Relaxed structures: InFe2GaO6

In InFe2GaO6, the spins of the Fe atoms were started parallel, alternating in sign from one plane of Fe to the next, or absent. The atoms, the lattice and the sizes of the moments relaxed in each state.

InFe2GaO6 (started in P-3m1), spins alternating (0001) planes, relaxed in PBEsol (VASP):
{"group": "P3m1", "cell": {"a": 3.21, "c": 11.78}, "sites": [["Fe", "1b", "1/3", "2/3", 0.742], ["Fe", "1c", "2/3", "1/3", 0.2578], ["Ga", "1a", 0, 0, 0.4999], ["In", "1a", 0, 0, 0.9999], ["O", "1a", 0, 0, 0.2588], ["O", "1a", 0, 0, 0.7415], ["O", "1b", "1/3", "2/3", 0.5782], ["O", "1b", "1/3", "2/3", 0.906], ["O", "1c", "2/3", "1/3", 0.0941], ["O", "1c", "2/3", "1/3", 0.4218]]}

InFe2GaO6 (P-3m1), no spin, relaxed in PBEsol (VASP):
{"group": "P-3m1", "cell": {"a": 3.152, "c": 11.938}, "sites": [["Fe", "2d", "1/3", "2/3", 0.7419], ["Ga", "1b", 0, 0, 0.5], ["In", "1a", 0, 0, 0], ["O", "2c", 0, 0, 0.2591], ["O", "2d", "1/3", "2/3", 0.5795], ["O", "2d", "1/3", "2/3", 0.9042]]}
